Relaxed structures: SrTeF6

In SrTeF6, every Sr atom was replaced by Ca or Ba. Each began in the structure of SrTeF6, and the atoms and the lattice relaxed within its symmetry.

SrTeF6 (C2/m), relaxed in rev-vdW-DF2 (CP2K):
{"group": "C2/m", "cell": {"a": 11.013, "b": 6.457, "c": 6.354, "beta": 125.16}, "sites": [["F", "4i", 0.2327, 0.5, 0.6745], ["F", "8j", 0.0288, 0.2672, 0.762], ["Sr", "2a", 0, 0, 0], ["Te", "2d", 0, 0.5, 0.5]]}

CaTeF6 (C2/m), relaxed in PBEsol (our DFT code):
{"group": "C2/m", "cell": {"a": 10.545, "b": 6.115, "c": 6.088, "beta": 125.26}, "sites": [["Ca", "2a", 0, 0, 0], ["F", "4i", 0.2401, 0.5, 0.7061], ["F", "8j", 0.017, 0.2598, 0.7571], ["Te", "2d", 0, 0.5, 0.5]]}

CaTeF6 (C2/m), relaxed in r2SCAN (our DFT code):
{"group": "C2/m", "cell": {"a": 10.541, "b": 6.122, "c": 6.086, "beta": 125.26}, "sites": [["Ca", "2a", 0, 0, 0], ["F", "4i", 0.2396, 0.5, 0.7796], ["F", "8j", 0.02, 0.2603, 0.2804], ["Te", "2d", 0, 0.5, 0.5]]}

CaTeF6 (C2/m), relaxed in HSE06 (our DFT code):
{"group": "C2/m", "cell": {"a": 10.583, "b": 6.137, "c": 6.109, "beta": 125.25}, "sites": [["Ca", "2a", 0, 0, 0], ["F", "4i", 0.2385, 0.5, 0.7068], ["F", "8j", 0.0158, 0.2614, 0.7544], ["Te", "2d", 0, 0.5, 0.5]]}

BaTeF6 (C2/m), relaxed in PBEsol (our DFT code):
{"group": "C2/m", "cell": {"a": 11.35, "b": 6.572, "c": 6.556, "beta": 125.27}, "sites": [["Ba", "2a", 0, 0, 0], ["F", "4i", 0.2237, 0.5, 0.6943], ["F", "8j", 0.0147, 0.2761, 0.7383], ["Te", "2d", 0, 0.5, 0.5]]}

BaTeF6 (C2/m), relaxed in r2SCAN (our DFT code):
{"group": "C2/m", "cell": {"a": 11.419, "b": 6.616, "c": 6.591, "beta": 125.24}, "sites": [["Ba", "2a", 0, 0, 0], ["F", "4i", 0.2222, 0.5, 0.6953], ["F", "8j", 0.0134, 0.2777, 0.7357], ["Te", "2d", 0, 0.5, 0.5]]}

BaTeF6 (C2/m), relaxed in rev-vdW-DF2 (CP2K):
{"group": "C2/m", "cell": {"a": 11.562, "b": 6.738, "c": 6.681, "beta": 125.02}, "sites": [["Ba", "2a", 0, 0, 0], ["F", "4i", 0.2236, 0.5, 0.6914], ["F", "8j", 0.0152, 0.277, 0.7393], ["Te", "2d", 0, 0.5, 0.5]]}

BaTeF6 (C2/m), held on the lattice of SrTeF6, relaxed in PBEsol (our DFT code):
{"group": "C2/m", "cell": {"a": 10.977, "b": 6.338, "c": 6.337, "beta": 125.26}, "sites": [["Ba", "2a", 0, 0, 0], ["F", "4i", 0.2197, 0.5, 0.6117], ["F", "8j", 0.0575, 0.271, 0.7761], ["Te", "2d", 0, 0.5, 0.5]]}

BaTeF6 (C2/m), held on the lattice of SrTeF6, relaxed in r2SCAN (our DFT code):
{"group": "C2/m", "cell": {"a": 11.006, "b": 6.356, "c": 6.355, "beta": 125.26}, "sites": [["Ba", "2a", 0, 0, 0], ["F", "4i", 0.2174, 0.5, 0.832], ["F", "8j", 0.0612, 0.2719, 0.3453], ["Te", "2d", 0, 0.5, 0.5]]}

BaTeF6 (C2/m), held on the lattice of SrTeF6, relaxed in HSE06 (our DFT code):
{"group": "C2/m", "cell": {"a": 11.01, "b": 6.36, "c": 6.358, "beta": 125.25}, "sites": [["Ba", "2a", 0, 0, 0], ["F", "4i", 0.2177, 0.5, 0.8255], ["F", "8j", 0.0569, 0.2728, 0.34], ["Te", "2d", 0, 0.5, 0.5]]}

BaTeF6 (C2/m), held on the lattice of SrTeF6, relaxed in LDA (SIESTA):
{"group": "C2/m", "cell": {"a": 10.892, "b": 6.292, "c": 6.292, "beta": 125.22}, "sites": [["Ba", "2a", 0, 0, 0], ["F", "4i", 0.2207, 0.5, 0.5993], ["F", "8j", 0.0672, 0.2679, 0.7853], ["Te", "2d", 0, 0.5, 0.5]]}

BaTeF6 (C2/m), held on the lattice of SrTeF6, relaxed in rev-vdW-DF2 (CP2K):
{"group": "C2/m", "cell": {"a": 11.158, "b": 6.453, "c": 6.442, "beta": 125.26}, "sites": [["Ba", "2a", 0, 0, 0], ["F", "4i", 0.218, 0.5, 0.595], ["F", "8j", 0.0644, 0.2709, 0.7812], ["Te", "2d", 0, 0.5, 0.5]]}
